Computed properties of CaZn4Pd (Cmmm)

This crystal was built from CaPd5 (P6/mmm) by replacing 80% of the Pd by Zn in an ordered pattern.

Structure relaxed by PBE in the program VASP. Relaxed separately: the machine-learned potential PET-OMat-S.

Computing times, on virtual CPUs of a shared server
Method | k-points | One run
PBE (VASP) | 9×9×9 | 3.7 min on 1 CPU
PET-OMat-S | n/a | under 1 s on 1 CPU
One run is the wall time to compute the 6-atom cell from scratch, at fixed geometry with those k-points, plus any analysis of its bands, orbitals and charges, which differs between methods.

The density of states is a broadened average over interpolated bands, and can be 20% or more from the value at the Fermi level itself.

The crystal is orthorhombic (Cmmm). Its primitive cell in fractional coordinates:
a, b, c = 5.407, 5.407, 4.261 Å; α, β, γ = 90°, 90°, 120.82°
Ca 0 0 0
Zn 0.3343 0.6657 0
Zn 0.6657 0.3343 0
Zn 0.5 0 0.5
Zn 0 0.5 0.5
Pd 0.5 0.5 0.5

Formation energy (eV/atom): PBE gives −0.396, PET-OMat-S gives −0.417
Volume per atom (Å³): PBE gives 17.83, PET-OMat-S gives 17.82
Bulk modulus (GPa): PET-OMat-S gives 72
Density of states within 0.4 eV of E_F (states/eV per atom): PBE gives 0.41

It has no band gap in PBE.

At 0 K, PET-OMat-S finds no imaginary vibration in a supercell of 48 atoms. Its PBE energy of mixing from CaPd5 and CaZn5 in the P6/mmm structure is −144 meV/atom.